Computed properties of As8SeS5Te6 (Pm)

This crystal was derived from Bi4Se3Te3 (R3m) by replacing 83.3% of the Se by S in an ordered pattern, then replacing Bi by As.

VASP relaxed the cell in r2SCAN+D3(BJ), with PBE PAW potentials (S, As, Se, Te), a 450 eV cutoff, Gaussian smearing of 0.1 eV. That geometry also served for the hybrid HSE06+D3(BJ) (VASP). A copy was also relaxed with rev-vdW-DF2 (VASP).

Computing times, on virtual CPUs of a shared Intel Xeon server
Method | k-points | One run
r2SCAN+D3(BJ) (VASP) | 8×5×2 | 5.2 min on 8 CPUs
rev-vdW-DF2 (VASP) | 8×5×2 | 4.3 min on 12 CPUs
HSE06+D3(BJ) (VASP) | 5×3×1 | 13 min on 16 CPUs
One run is the wall time to compute the 20-atom cell from scratch, at fixed geometry with those k-points, plus any analysis of its bands, orbitals and charges, which differs between methods.

Spin-orbit coupling is left out of the properties listed below, though the crystal holds Te. The formation energy's elemental references include the S8 molecule.

Property | r2SCAN+D3(BJ) | HSE06+D3(BJ) | rev-vdW-DF2
Band gap (eV) | 0.45 | 0.74 | 0.29
Formation energy (eV/atom) | −0.072 | n/a | −0.115
Volume per atom (Å³) | 25.32 | n/a | 24.63
Harmonic-mean electron mass (m_e) | 0.215 | n/a | n/a
Harmonic-mean hole mass (m_e) | 0.44 | n/a | n/a

In r2SCAN+D3(BJ) the gap is direct.

The crystal is monoclinic (Pm). Its primitive cell in POSCAR format:
As8SeS5Te6
1.0
3.8472 0 0
0 -6.851 -0.0924
0 -2.5373 -19.2454
S Se Te As
5 1 6 8
Direct
0.5 0.1691 0.9063
0 0.7151 0.9149
0 0.6212 0.2482
0.5 0.6805 0.3946
0 0.2461 0.3996
0.5 0.0786 0.2321
0.5 0.3044 0.5674
0 0.7995 0.5765
0.5 0.7839 0.0788
0 0.286 0.0837
0.5 0.5955 0.7401
0 0.0941 0.744
0 0.9692 0.9882
0.5 0.4854 0.0044
0.5 0.4445 0.3226
0 0.9021 0.2995
0 0.4855 0.4737
0.5 0.9982 0.4985
0 0.3897 0.8194
0.5 0.9085 0.8359

Te has 3 As at 2.65 to 3.14 Å.